SnCSi6 (Pmm2)

SnCSi6 was built from GeSi3 (Pmmn; itself made from Si by substitution) by replacing Ge by Sn, then replacing 50% of the Sn by C in an ordered pattern.

We optimised the atoms and lattice with plane-wave r2SCAN in our DFT code, keeping the symmetry. For comparison we relaxed it with the hybrid HSE06 (our DFT code) and PBEsol (our DFT code).

Computing times, on virtual CPUs of a shared AMD EPYC server
Method | k-points | One run
r2SCAN (our DFT code) | 9×5×6 | 55 s on 1 CPU
r2SCAN (GPAW) | 9×5×6 | not given
PBEsol (our DFT code) | 9×5×6 | 27 s on 1 CPU
r2SCAN+rVV10 (VASP) | 9×5×6 | not given
MS-B86bl (VASP) | 9×5×6 | not given
HSE06 (our DFT code) | 9×5×6 | 1.9 min on 4 CPUs
HSEsol (our DFT code) | 9×5×6 | 1.8 min on 4 CPUs
RPA@r2SCAN (VASP) | n/a | not given
One run is the wall time to compute the 8-atom cell from scratch, at fixed geometry with those k-points, plus any analysis of its bands, orbitals and charges, which differs between methods. The RPA's time for a cell covers about twenty starts of its program, on the primitive cell and several k-meshes, which count as one run.

The formation energy's elemental references include diamond-cubic C. The hardness isn't simulated, but is estimated as 0.151 times the shear modulus, by Teter's empirical rule. In tests on known covalent crystals, that was typically within 20% of the measured hardness, and at times 50% off. It leaves out the hardening of real samples by alloying, dopants and other defects. HSE06 tends to make a metal's bands too wide and its moments too large, so a GGA is often nearer to measurement. The density of states is a broadened average over interpolated bands, and can be 20% or more from the value at the Fermi level itself.

Property | r2SCAN | HSE06 | PBEsol
Formation energy (eV/atom) | 0.262 | 0.281 | 0.235
Volume per atom (Å³) | 18.54 | 18.42 | 18.24
Bulk modulus (GPa) | n/a | 97 | 91
Vickers hardness estimate (GPa) | n/a | 9.9 | n/a
Density of states within 0.4 eV of E_F (states/eV per atom) | 0.10 | 0.07 | 0.15
Shear modulus (GPa) | n/a | 66 | n/a

It has no band gap in r2SCAN. It has none in HSE06 or HSEsol either. The tight-binding model GFN1-xTB disagrees on the Vickers hardness estimate, giving 6.3 GPa.

At 0 K, r2SCAN finds no imaginary vibration at the zone centre. In r2SCAN it is unstable against its elements. The RPA's numerical error is about 5 meV per atom in a crystal with a clear gap and 15 in one without, or at times three times that, so it doesn't resolve smaller differences. In RPA@r2SCAN (VASP), at the r2SCAN geometry, this crystal's formation energy from the elements is 0.250 eV/atom, and its energy of mixing from SnSi3 and CSi3 in the Pmmn structure is 142.6 meV/atom.

The crystal is orthorhombic (Pmm2). Its primitive cell in extended XYZ format, in Å:
8
Lattice="0 3.7009 0 0 0 7.5803 5.2857 0 0" pbc="T T T"
Si 0.798 0 6.03
Si 1.759 0 3.79
Si 0.798 0 1.55
Si 4.673 1.85 1.585
Si 2.973 1.85 0
Si 4.673 1.85 5.995
C 1.984 0 0
Sn 3.483 1.85 3.79